Monoclinic Ca2Cu2Sn from first principles

The starting structure is a calculated one from the Alexandria database (agm002203137).

r2SCAN: meta-GGA DFT (our DFT code), gave the structure
HSE06: hybrid DFT (our DFT code), at the r2SCAN geometry
PBEsol: plane-wave DFT (our DFT code), relaxed for itself

Computing times, on virtual CPUs of a shared AMD EPYC server
Method | k-points | One run
r2SCAN (our DFT code) | 7×7×4 | 1.9 min on 1 CPU
r2SCAN (VASP) | 7×7×4 | not given
PBEsol (our DFT code) | 7×7×4 | 70 s on 1 CPU
r2SCAN (our DFT code, second run) | 7×7×4 | 72 s on 1 CPU
HSE06 (our DFT code) | 7×7×4 | 1.9 min on 8 CPUs
HISS (our DFT code) | 7×7×4 | 55 s on 8 CPUs
One run is the wall time to compute the 10-atom cell from scratch, at fixed geometry with those k-points, plus any analysis of its bands, orbitals and charges, which differs between methods.

HSE06 tends to make a metal's bands too wide and its moments too large, so a GGA is often nearer to measurement. The density of states is a broadened average over interpolated bands, and can be 20% or more from the value at the Fermi level itself.

The crystal is monoclinic (C2/c). Its primitive cell in fractional coordinates:
a, b, c = 5.655, 5.655, 8.166 Å; α, β, γ = 102.13°, 102.13°, 59.68°
Ca 0.0064 0.2943 0.6502
Ca 0.9936 0.7057 0.3498
Ca 0.7057 0.9936 0.8498
Ca 0.2943 0.0064 0.1502
Cu 0.7834 0.4989 0.9983
Cu 0.2166 0.5011 0.0017
Cu 0.5011 0.2166 0.5017
Cu 0.4989 0.7834 0.4983
Sn 0.3478 0.6522 0.75
Sn 0.6522 0.3478 0.25

Formation energy (eV/atom): r2SCAN gives −0.392, PBEsol gives −0.378
Volume per atom (Å³): r2SCAN gives 21.87, PBEsol gives 21.28
Bulk modulus (GPa): PBEsol gives 57
Density of states within 0.4 eV of E_F (states/eV per atom): r2SCAN gives 0.35, HSE06 gives 0.26, PBEsol gives 0.39
Shear modulus (GPa): PBEsol gives 28
Debye temperature from elasticity (K): PBEsol gives 282

It has no band gap in r2SCAN. It has none in HSE06 or HISS either.

At 0 K, PBEsol finds no imaginary vibration at the zone centre.